Relaxed structures: ZrTi2Ni9

In ZrTi2Ni9, one Ti atom in 6 was replaced by Mg or Mo. All runs used one cell of 36 atoms, in which the atoms and the lattice relaxed.

ZrTi2Ni9 (C2/m), relaxed in r2SCAN (our DFT code):
{"group": "C2/m", "cell": {"a": 8.874, "b": 5.125, "c": 6.93, "beta": 115.3}, "sites": [["Ni", "2b", 0, 0.5, 0], ["Ni", "4e", 0.25, 0.25, 0], ["Ni", "4i", 0.2132, 0.5, 0.6636], ["Ni", "8j", 0.0248, 0.2619, 0.3364], ["Ti", "4i", 0.2188, 0, 0.6565], ["Zr", "2a", 0, 0, 0]]}

ZrTi2Ni9 (C2/m), relaxed in PBEsol (our DFT code):
{"group": "C2/m", "cell": {"a": 8.835, "b": 5.102, "c": 6.904, "beta": 115.27}, "sites": [["Ni", "2b", 0, 0.5, 0], ["Ni", "4e", 0.25, 0.25, 0], ["Ni", "4i", 0.2137, 0.5, 0.6636], ["Ni", "8j", 0.0251, 0.2612, 0.3364], ["Ti", "4i", 0.219, 0, 0.6571], ["Zr", "2a", 0, 0, 0]]}

ZrTi2Ni9 (C2/m), relaxed in SG4 (VASP):
{"group": "C2/m", "cell": {"a": 8.841, "b": 5.106, "c": 6.911, "beta": 115.26}, "sites": [["Ni", "2b", 0, 0.5, 0], ["Ni", "4e", 0.25, 0.25, 0], ["Ni", "4i", 0.2137, 0.5, 0.6636], ["Ni", "8j", 0.0251, 0.2612, 0.3364], ["Ti", "4i", 0.2191, 0, 0.6572], ["Zr", "2a", 0, 0, 0]]}

ZrTi2Ni9 (C2/m), relaxed in r2SCAN+rVV10 (our DFT code):
{"group": "C2/m", "cell": {"a": 8.846, "b": 5.108, "c": 6.908, "beta": 115.29}, "sites": [["Ni", "2b", 0, 0.5, 0], ["Ni", "4e", 0.25, 0.25, 0], ["Ni", "4i", 0.2133, 0.5, 0.6637], ["Ni", "8j", 0.0248, 0.2619, 0.3363], ["Ti", "4i", 0.2189, 0, 0.6567], ["Zr", "2a", 0, 0, 0]]}

ZrTi2Ni9 (C2/m), relaxed in HSE06 (our DFT code):
{"group": "C2/m", "cell": {"a": 8.834, "b": 5.105, "c": 6.939, "beta": 115.16}, "sites": [["Ni", "2b", 0, 0.5, 0], ["Ni", "4e", 0.25, 0.25, 0], ["Ni", "4i", 0.2143, 0.5, 0.6634], ["Ni", "8j", 0.0256, 0.2601, 0.3367], ["Ti", "4i", 0.2187, 0, 0.656], ["Zr", "2a", 0, 0, 0]]}

Mg substituting for Ti in ZrTi2Ni9 (C2/m), 1 in 6, relaxed in r2SCAN (our DFT code):
36
Lattice="0 2.9672 -6.2513 0 5.9352 6.2516 7.7057 -4.4512 -0.0002" pbc="T T T"
Zr 0 2.974 -6.231
Ni 1.377 2.171 -4.172
Ni 3.802 2.184 -4.156
Ni 0 4.558 -4.167
Ti 5.152 -0.004 -4.107
Ni 5.104 -1.568 -2.106
Ni 1.372 0.752 -2.1
Ni 3.8 0.773 -2.109
Ni 6.477 0.815 -2.102
Ni 2.602 2.883 -2.106
Mg 0 2.968 -2.132
Ti 5.137 2.969 -2.144
Ni 1.228 5.266 -2.102
Ni 6.396 -2.238 0.026
Ni 2.578 -0.005 -0.001
Zr 5.144 -0.004 -0.01
Ni 1.31 2.213 0.026
Ni 3.858 2.22 0
Ni 6.419 2.232 0.001
Zr 2.562 4.447 -0.01
Ni 5.128 4.446 -0.001
Ni 0 4.482 0.031
Ni 1.286 6.683 0.001
Ni 3.848 6.671 0
Ni 6.483 -0.766 2.103
Ti 2.554 1.48 2.144
Ni 5.127 1.548 2.097
Ni 1.223 3.686 2.103
Ni 3.903 3.668 2.095
Ni 6.329 3.655 2.08
Ti 0 5.943 2.149
Ni 2.579 6 2.097
Ni 3.906 2.257 4.142
Ti 2.569 4.453 4.107
Ni 6.334 2.236 4.151
Ni 0 4.395 4.152

Mg substituting for Ti in ZrTi2Ni9 (C2/m), 1 in 6, relaxed in PBEsol (our DFT code):
36
Lattice="0 2.9549 -6.2279 0 5.9101 6.228 7.6746 -4.4325 -0.0001" pbc="T T T"
Zr 0 2.962 -6.208
Ni 1.368 2.165 -4.158
Ni 0 4.535 -4.153
Ti 5.131 -0.004 -4.096
Ni 3.791 2.177 -4.14
Ni 5.081 -1.557 -2.098
Ni 1.363 0.745 -2.093
Ni 3.789 0.767 -2.101
Ni 6.446 0.81 -2.094
Ni 2.594 2.876 -2.098
Mg 0 2.955 -2.119
Ti 5.117 2.956 -2.132
Ni 1.229 5.242 -2.094
Ni 6.369 -2.229 0.028
Ni 2.568 -0.005 -0.001
Zr 5.123 -0.004 -0.01
Ni 1.306 2.204 0.028
Ni 3.842 2.211 0
Ni 6.393 2.223 0
Zr 2.552 4.429 -0.01
Ni 5.107 4.428 -0.001
Ni 0 4.465 0.033
Ni 3.832 6.643 0
Ni 1.281 6.655 0.001
Ni 6.453 -0.76 2.096
Ti 2.544 1.474 2.132
Ni 5.106 1.538 2.089
Ni 6.307 3.643 2.07
Ni 1.221 3.672 2.096
Ni 3.884 3.655 2.088
Ti 0 5.918 2.137
Ni 2.569 5.97 2.089
Ni 3.886 2.245 4.126
Ni 6.312 2.223 4.135
Ni 0 4.381 4.135
Ti 2.558 4.433 4.096

Mg substituting for Ti in ZrTi2Ni9 (C2/m), 1 in 6, relaxed in SG4 (VASP):
36
Lattice="0 2.9575 -6.2334 0 5.9151 6.2335 7.6813 -4.4363 -0.0001" pbc="T T T"
Zr 0 2.964 -6.215
Ni 1.368 2.168 -4.161
Ni 0 4.537 -4.156
Ti 5.134 -0.003 -4.1
Ni 3.793 2.179 -4.144
Ni 5.086 -1.557 -2.1
Ni 1.363 0.746 -2.094
Ni 3.791 0.768 -2.103
Ni 6.451 0.81 -2.096
Ni 2.595 2.879 -2.1
Mg 0 2.957 -2.12
Ti 5.121 2.958 -2.133
Ni 1.23 5.246 -2.095
Ni 6.375 -2.231 0.027
Ni 2.57 -0.005 -0.001
Zr 5.127 -0.004 -0.01
Ni 1.306 2.206 0.027
Ni 3.845 2.213 0
Ni 6.399 2.224 0
Zr 2.554 4.433 -0.01
Ni 5.111 4.431 -0.001
Ni 0 4.467 0.032
Ni 3.836 6.649 0
Ni 1.282 6.661 0
Ni 6.459 -0.762 2.098
Ti 2.547 1.476 2.133
Ni 5.111 1.539 2.091
Ni 6.314 3.646 2.072
Ni 1.222 3.675 2.098
Ni 3.888 3.658 2.09
Ti 0 5.923 2.138
Ni 2.57 5.975 2.091
Ni 3.89 2.247 4.13
Ni 6.318 2.225 4.139
Ni 0 4.384 4.139
Ti 2.56 4.437 4.1

Mg substituting for Ti in ZrTi2Ni9 (C2/m), 1 in 6, relaxed in r2SCAN+rVV10 (our DFT code):
36
Lattice="0 2.9571 -6.2326 0 5.9149 6.233 7.6793 -4.436 -0.0002" pbc="T T T"
Zr 0 2.964 -6.213
Ni 1.37 2.165 -4.158
Ni 0 4.54 -4.154
Ti 5.134 -0.004 -4.096
Ni 3.789 2.177 -4.144
Ni 5.088 -1.562 -2.099
Ni 1.365 0.75 -2.094
Ni 3.787 0.77 -2.102
Ni 6.455 0.81 -2.095
Ni 2.592 2.874 -2.099
Mg 0 2.957 -2.125
Ti 5.119 2.958 -2.137
Ni 1.224 5.246 -2.095
Ni 6.376 -2.229 0.025
Ni 2.569 -0.005 -0.001
Zr 5.126 -0.004 -0.01
Ni 1.304 2.206 0.025
Ni 3.844 2.213 0
Ni 6.397 2.224 0.001
Zr 2.553 4.432 -0.01
Ni 5.11 4.431 -0.001
Ni 0 4.465 0.029
Ni 3.835 6.649 0
Ni 1.282 6.66 0.001
Ni 6.461 -0.763 2.097
Ti 2.545 1.475 2.137
Ni 5.109 1.543 2.091
Ni 6.309 3.644 2.074
Ni 1.219 3.673 2.097
Ni 3.89 3.656 2.089
Ti 0 5.922 2.141
Ni 2.57 5.979 2.091
Ni 3.892 2.249 4.131
Ni 6.314 2.229 4.139
Ni 0 4.38 4.14
Ti 2.56 4.437 4.096

Mg substituting for Ti in ZrTi2Ni9 (C2/m), 1 in 6, relaxed in HSE06 (our DFT code):
36
Lattice="0 2.9579 -6.2535 0 5.9165 6.2539 7.6863 -4.4372 -0.0002" pbc="T T T"
Zr 0 2.965 -6.232
Ni 1.365 2.171 -4.176
Ni 3.803 2.182 -4.157
Ni 0 4.533 -4.169
Ti 5.141 -0.003 -4.106
Ni 5.085 -1.551 -2.11
Ni 1.36 0.738 -2.104
Ni 3.8 0.765 -2.113
Ni 6.447 0.809 -2.104
Ni 2.601 2.886 -2.11
Mg 0 2.957 -2.13
Ti 5.125 2.96 -2.147
Ni 1.239 5.246 -2.104
Ni 6.376 -2.232 0.031
Ni 2.573 -0.005 -0.002
Zr 5.131 -0.004 -0.011
Ni 1.31 2.205 0.031
Ni 3.849 2.213 0
Ni 6.404 2.225 0
Zr 2.555 4.433 -0.011
Ni 5.113 4.433 -0.002
Ni 0 4.47 0.037
Ni 3.837 6.65 0
Ni 1.283 6.662 0.001
Ni 6.458 -0.757 2.108
Ti 2.545 1.476 2.148
Ni 5.112 1.533 2.099
Ni 1.229 3.681 2.108
Ni 3.883 3.661 2.097
Ni 6.322 3.651 2.078
Ni 2.574 5.97 2.099
Ti 0 5.924 2.154
Ni 3.886 2.245 4.141
Ni 6.326 2.218 4.149
Ti 2.561 4.439 4.106
Ni 0 4.391 4.151

Mo substituting for Ti in ZrTi2Ni9 (C2/m), 1 in 6, relaxed in r2SCAN (our DFT code):
36
Lattice="0 2.9535 -6.3019 0 5.9069 6.3019 7.6706 -4.4302 0" pbc="T T T"
Ni 1.315 2.195 -4.182
Ni 3.771 2.185 -4.179
Ni 0 4.471 -4.183
Ti 5.101 0.003 -4.133
Mo 0 2.952 -2.161
Ti 5.115 2.955 -2.17
Ni 5.129 -1.538 -2.115
Ni 1.327 0.785 -2.118
Ni 3.776 0.776 -2.117
Ni 6.455 0.753 -2.117
Ni 2.542 2.892 -2.115
Ni 1.216 5.184 -2.117
Ni 3.838 -2.213 0.002
Ni 6.401 -2.212 -0.01
Ni 2.554 0.002 -0.002
Zr 5.109 0.003 0.009
Ni 1.27 2.219 -0.01
Ni 3.833 2.217 0.002
Ni 6.392 2.211 -0.003
Ni 0 4.419 -0.007
Zr 2.561 4.433 0.009
Ni 5.116 4.432 -0.002
Ni 1.279 6.642 -0.003
Ni 6.45 -0.78 2.119
Ni 5.119 1.549 2.122
Ni 1.221 3.65 2.119
Ni 3.9 3.661 2.123
Ni 6.356 3.672 2.12
Ni 2.551 5.979 2.122
Ti 2.569 1.479 2.169
Ti 0 5.903 2.166
Ti 2.556 4.431 4.132
Ni 3.894 2.252 4.185
Ni 6.344 2.262 4.184
Ni 0 4.357 4.178
Zr 0 5.901 6.286

Mo substituting for Ti in ZrTi2Ni9 (C2/m), 1 in 6, relaxed in PBEsol (our DFT code):
36
Lattice="0 2.9413 -6.2783 0 5.8819 6.278 7.639 -4.4116 0.0002" pbc="T T T"
Ni 1.309 2.187 -4.167
Ni 3.76 2.177 -4.163
Ni 0 4.452 -4.169
Ti 5.081 0.003 -4.121
Mo 0 2.94 -2.151
Ti 5.094 2.942 -2.158
Ni 5.106 -1.528 -2.107
Ni 6.424 0.75 -2.11
Ni 1.319 0.779 -2.111
Ni 3.764 0.77 -2.109
Ni 2.533 2.883 -2.107
Ni 1.215 5.161 -2.11
Ni 3.822 -2.204 0.003
Ni 6.374 -2.202 -0.011
Ni 2.544 0.002 -0.001
Zr 5.088 0.003 0.009
Ni 1.265 2.209 -0.011
Ni 3.817 2.208 0.003
Ni 6.366 2.202 -0.002
Ni 0 4.401 -0.008
Zr 2.551 4.414 0.008
Ni 5.095 4.413 -0.001
Ni 1.273 6.614 -0.003
Ni 6.42 -0.774 2.111
Ni 5.098 1.537 2.114
Ni 1.219 3.638 2.111
Ni 3.879 3.647 2.115
Ni 6.33 3.657 2.111
Ni 2.541 5.949 2.114
Ti 2.558 1.473 2.157
Ti 0 5.878 2.155
Ti 2.545 4.412 4.12
Ni 3.875 2.24 4.169
Ni 6.32 2.25 4.167
Ni 0 4.343 4.162
Zr 0 5.876 6.262

Mo substituting for Ti in ZrTi2Ni9 (C2/m), 1 in 6, relaxed in SG4 (VASP):
36
Lattice="0 2.9435 -6.2834 0 5.8864 6.2831 7.6448 -4.4149 0.0001" pbc="T T T"
Ni 1.31 2.188 -4.17
Ni 3.763 2.179 -4.167
Ni 0 4.455 -4.172
Ti 5.085 0.002 -4.125
Mo 0 2.942 -2.152
Ti 5.098 2.944 -2.159
Ni 5.111 -1.529 -2.108
Ni 6.429 0.75 -2.111
Ni 1.32 0.78 -2.112
Ni 3.767 0.77 -2.11
Ni 2.534 2.886 -2.108
Ni 1.215 5.165 -2.111
Ni 3.825 -2.205 0.003
Ni 6.379 -2.204 -0.011
Ni 2.546 0.002 -0.001
Zr 5.093 0.002 0.008
Ni 1.266 2.211 -0.011
Ni 3.82 2.209 0.002
Ni 6.371 2.204 -0.002
Ni 0 4.404 -0.008
Zr 2.552 4.417 0.008
Ni 5.099 4.417 -0.001
Ni 1.274 6.619 -0.003
Ni 6.425 -0.774 2.113
Ni 5.102 1.538 2.115
Ni 1.22 3.641 2.113
Ni 3.882 3.65 2.117
Ni 6.335 3.66 2.113
Ni 2.543 5.953 2.115
Ti 2.56 1.474 2.158
Ti 0 5.883 2.156
Ti 2.547 4.416 4.124
Ni 3.878 2.242 4.173
Ni 6.325 2.251 4.171
Ni 0 4.347 4.166
Zr 0 5.881 6.267

Mo substituting for Ti in ZrTi2Ni9 (C2/m), 1 in 6, relaxed in r2SCAN+rVV10 (our DFT code):
36
Lattice="0 2.9438 -6.2821 0 5.8878 6.2822 7.6457 -4.4158 0" pbc="T T T"
Ni 1.311 2.188 -4.17
Ni 3.759 2.177 -4.166
Ni 0 4.457 -4.171
Ti 5.085 0.002 -4.122
Mo 0 2.942 -2.153
Ti 5.098 2.945 -2.162
Ni 5.111 -1.533 -2.108
Ni 1.323 0.782 -2.111
Ni 3.765 0.773 -2.11
Ni 6.433 0.752 -2.11
Ni 2.535 2.883 -2.108
Ni 1.212 5.167 -2.11
Ni 3.826 -2.206 0.002
Ni 6.38 -2.205 -0.01
Ni 2.546 0.002 -0.002
Zr 5.093 0.003 0.009
Ni 1.266 2.211 -0.01
Ni 3.82 2.21 0.002
Ni 6.371 2.204 -0.003
Ni 0 4.405 -0.006
Zr 2.553 4.418 0.009
Ni 5.1 4.417 -0.002
Ni 1.275 6.62 -0.003
Ni 6.429 -0.777 2.112
Ni 5.102 1.543 2.115
Ni 1.217 3.639 2.112
Ni 3.886 3.649 2.116
Ni 6.334 3.66 2.113
Ni 2.543 5.959 2.115
Ti 2.561 1.474 2.16
Ti 0 5.884 2.158
Ti 2.547 4.417 4.12
Ni 3.881 2.245 4.172
Ni 6.323 2.254 4.171
Ni 0 4.344 4.165
Zr 0 5.882 6.266

Mo substituting for Ti in ZrTi2Ni9 (C2/m), 1 in 6, relaxed in HSE06 (our DFT code):
36
Lattice="0 2.936 -6.3278 0 5.8767 6.3301 7.632 -4.4063 -0.0011" pbc="T T T"
Ni 1.297 2.189 -4.199
Ni 3.761 2.178 -4.194
Ni 0 4.433 -4.199
Ti 5.077 -0.001 -4.144
Mo 0 2.935 -2.181
Ti 5.091 2.941 -2.187
Ni 5.104 -1.52 -2.122
Ni 6.415 0.741 -2.124
Ni 1.309 0.777 -2.123
Ni 3.768 0.766 -2.128
Ni 2.528 2.886 -2.121
Ni 1.217 5.148 -2.123
Ni 3.82 -2.202 0.003
Ni 6.369 -2.2 -0.014
Ni 2.543 0.001 -0.006
Zr 5.085 0.002 0.01
Ni 1.263 2.207 -0.013
Ni 3.812 2.205 0.004
Ni 6.359 2.199 -0.007
Ni 0 4.396 -0.003
Zr 2.547 4.408 0.011
Ni 5.089 4.407 -0.005
Ni 1.273 6.605 -0.006
Ni 6.407 -0.772 2.129
Ni 5.095 1.531 2.131
Ni 1.225 3.635 2.13
Ni 3.871 3.649 2.135
Ni 6.335 3.659 2.13
Ni 2.537 5.937 2.132
Ti 2.555 1.47 2.185
Ti 0 5.874 2.185
Ti 2.541 4.411 4.142
Ni 3.864 2.237 4.201
Ni 6.323 2.247 4.206
Ni 0 4.349 4.196
Zr 0 5.87 6.318
